Relaxed structures: HfS

In HfS, a fraction x of the Hf atoms was replaced by Zr. Every composition used one cell of 6 atoms with 3 of these sites, and the atoms and the lattice relaxed.

ZrS (P-6m2), relaxed in PBE (VASP):
{"group": "P-6m2", "cell": {"a": 3.453, "c": 3.465}, "sites": [["S", "1f", "2/3", "1/3", 0.5], ["Zr", "1a", 0, 0, 0]]}
